Crystal record: Y2Mn2N3Cl3 (P-6m2)

The starting structure is that of YMnO3 (P6_3/mmc), with O replaced by equal parts of N and Cl in one ordered arrangement.

Structure relaxed by PBE in a DFT program. Relaxed separately: the machine-learned potential PET-OMat-S.

Computing times, on virtual CPUs of a shared Intel Xeon (Granite Rapids) server
Method | k-points | One run
PBE | 10×10×2 | 94 s on 2 CPUs
r2SCAN | 10×10×2 | 4.7 min on 2 CPUs
HSE06 | 6×6×1 | 3.9 min on 2 CPUs
PET-OMat-S | n/a | under 1 s on 1 CPU
One run is the wall time to compute the 10-atom cell from scratch, at fixed geometry with those k-points, plus any analysis of its bands, orbitals and charges, which differs between methods.

A machine-learned potential finds that this structure, once disturbed, distorts and gains at least 108 meV per atom. The density of states is a broadened average over interpolated bands, and can be 20% or more from the value at the Fermi level itself. The formation energy's elemental references include antiferromagnetic fcc Mn. Bulk Y2Mn2N3Cl3 was computed with parallel spins. At its relaxed geometry under PBE, the lower of two antiparallel starts ends within 15 meV per magnetic atom, so the true order is left open.

The crystal is hexagonal (P-6m2). Its primitive cell in extended XYZ format, in Å:
10
Lattice="3.7344 0 0 -1.8672 3.234 0 0 0 14.9928" pbc="T T T"
N 0 2.156 1.981
N 0 2.156 13.012
N 0 0 7.496
Cl 1.867 1.078 10.337
Cl 1.867 1.078 4.656
Cl 0 0 0
Mn 1.867 1.078 7.496
Mn 0 2.156 0
Y 0 0 2.783
Y 0 0 12.21

Property | PBE | PET-OMat-S
Formation energy (eV/atom) | −0.898 | −0.995
Spin moment per atom (μB) | 0.72 | n/a
Volume per atom (Å³) | 18.11 | 18.06
Bulk modulus (GPa) | n/a | 49
Density of states at E_F (states/eV per atom) | 0.19 | n/a

It has no band gap in PBE, and the states at the Fermi level are mainly N p and Mn d.

At 0 K, PET-OMat-S finds it unstable, with imaginary vibration in a supercell of 40 atoms (down to 160i cm⁻¹).